Relaxed structures: YP

In YP, one Y atom in 16 was replaced by Ba or La. All runs used one cell of 32 atoms, in which the atoms and the lattice relaxed.

Ba substituting for Y in YP (Fm-3m), 1 in 16, relaxed in r2SCAN:
{"group": "Im-3m", "cell": {"a": 11.473}, "sites": [["Ba", "2a", 0, 0, 0], ["P", "8c", 0.25, 0.25, 0.25], ["P", "12d", 0, 0.25, 0.5], ["P", "12e", 0, 0, 0.2621], ["Y", "6b", 0, 0, 0.5], ["Y", "24h", 0, 0.2511, 0.2511]]}

Ba substituting for Y in YP (Fm-3m), 1 in 16, relaxed in PBEsol:
{"group": "Im-3m", "cell": {"a": 11.308}, "sites": [["Ba", "2a", 0, 0, 0], ["P", "8c", 0.25, 0.25, 0.25], ["P", "12d", 0, 0.25, 0.5], ["P", "12e", 0, 0, 0.2613], ["Y", "6b", 0, 0, 0.5], ["Y", "24h", 0, 0.2511, 0.2511]]}

La substituting for Y in YP (Fm-3m), 1 in 16, relaxed in r2SCAN:
{"group": "Im-3m", "cell": {"a": 11.419}, "sites": [["La", "2a", 0, 0, 0], ["P", "8c", 0.25, 0.25, 0.25], ["P", "12d", 0, 0.25, 0.5], ["P", "12e", 0, 0, 0.2553], ["Y", "6b", 0, 0, 0.5], ["Y", "24h", 0, 0.251, 0.251]]}

La substituting for Y in YP (Fm-3m), 1 in 16, relaxed in PBEsol:
{"group": "Im-3m", "cell": {"a": 11.259}, "sites": [["La", "2a", 0, 0, 0], ["P", "8c", 0.25, 0.25, 0.25], ["P", "12d", 0, 0.25, 0.5], ["P", "12e", 0, 0, 0.2551], ["Y", "6b", 0, 0, 0.5], ["Y", "24h", 0, 0.2509, 0.2509]]}
